Relaxed structures: RbSnSb

In RbSnSb, every Rb atom was replaced by K or Cs. Each began in the structure of RbSnSb, and the atoms and the lattice relaxed within its symmetry.

RbSnSb (P3m1), relaxed in PBEsol (Quantum ESPRESSO):
{"group": "P3m1", "cell": {"a": 4.419, "c": 6.679}, "sites": [["Rb", "1a", 0, 0, 0.0006], ["Sb", "1c", "2/3", "1/3", 0.6162], ["Sn", "1b", "1/3", "2/3", 0.4071]]}

RbSnSb (P3m1), relaxed in PBEsol+D3 (GPAW):
{"group": "P3m1", "cell": {"a": 4.392, "c": 6.573}, "sites": [["Rb", "1a", 0, 0, 0.0047], ["Sb", "1c", "2/3", "1/3", 0.6155], ["Sn", "1b", "1/3", "2/3", 0.4038]]}

RbSnSb (P3m1), relaxed in TM (VASP):
{"group": "P3m1", "cell": {"a": 4.397, "c": 6.785}, "sites": [["Rb", "1a", 0, 0, 0.9993], ["Sb", "1c", "2/3", "1/3", 0.6161], ["Sn", "1b", "1/3", "2/3", 0.4086]]}

KSnSb (P3m1), relaxed in r2SCAN (VASP):
{"group": "P3m1", "cell": {"a": 4.408, "c": 6.577}, "sites": [["K", "1a", 0, 0, 0.9994], ["Sb", "1c", "2/3", "1/3", 0.6205], ["Sn", "1b", "1/3", "2/3", 0.4041]]}

KSnSb (P3m1), relaxed in PBEsol (Quantum ESPRESSO):
{"group": "P3m1", "cell": {"a": 4.364, "c": 6.485}, "sites": [["K", "1a", 0, 0, 0.9995], ["Sb", "1c", "2/3", "1/3", 0.6221], ["Sn", "1b", "1/3", "2/3", 0.4024]]}

KSnSb (P3m1), relaxed in PBEsol+D3 (GPAW):
{"group": "P3m1", "cell": {"a": 4.344, "c": 6.35}, "sites": [["K", "1a", 0, 0, 0.0035], ["Sb", "1c", "2/3", "1/3", 0.622], ["Sn", "1b", "1/3", "2/3", 0.3986]]}

KSnSb (P3m1), relaxed in TM (VASP):
{"group": "P3m1", "cell": {"a": 4.338, "c": 6.53}, "sites": [["K", "1a", 0, 0, 0.0015], ["Sb", "1c", "2/3", "1/3", 0.622], ["Sn", "1b", "1/3", "2/3", 0.4005]]}

CsSnSb (P3m1), relaxed in PBEsol (Quantum ESPRESSO):
{"group": "P3m1", "cell": {"a": 4.49, "c": 6.828}, "sites": [["Cs", "1a", 0, 0, 0.002], ["Sb", "1c", "2/3", "1/3", 0.6106], ["Sn", "1b", "1/3", "2/3", 0.4114]]}

CsSnSb (P3m1), relaxed in PBEsol+D3 (GPAW):
{"group": "P3m1", "cell": {"a": 4.452, "c": 6.77}, "sites": [["Cs", "1a", 0, 0, 0.0055], ["Sb", "1c", "2/3", "1/3", 0.6097], ["Sn", "1b", "1/3", "2/3", 0.4089]]}

CsSnSb (P3m1), relaxed in TM (VASP):
{"group": "P3m1", "cell": {"a": 4.467, "c": 6.957}, "sites": [["Cs", "1a", 0, 0, 0.0028], ["Sb", "1c", "2/3", "1/3", 0.6093], ["Sn", "1b", "1/3", "2/3", 0.4119]]}

KSnSb (P3m1), held on the lattice of RbSnSb, relaxed in r2SCAN (VASP):
{"group": "P3m1", "cell": {"a": 4.46, "c": 6.814}, "sites": [["K", "1a", 0, 0, 0.996], ["Sb", "1c", "2/3", "1/3", 0.6183], ["Sn", "1b", "1/3", "2/3", 0.4097]]}

KSnSb (P3m1), held on the lattice of RbSnSb, relaxed in PBEsol (Quantum ESPRESSO):
{"group": "P3m1", "cell": {"a": 4.419, "c": 6.68}, "sites": [["K", "1a", 0, 0, 0.9967], ["Sb", "1c", "2/3", "1/3", 0.6199], ["Sn", "1b", "1/3", "2/3", 0.4074]]}

KSnSb (P3m1), held on the lattice of RbSnSb, relaxed in PBEsol+D3 (GPAW):
{"group": "P3m1", "cell": {"a": 4.392, "c": 6.573}, "sites": [["K", "1a", 0, 0, 0.0022], ["Sb", "1c", "2/3", "1/3", 0.6185], ["Sn", "1b", "1/3", "2/3", 0.4032]]}
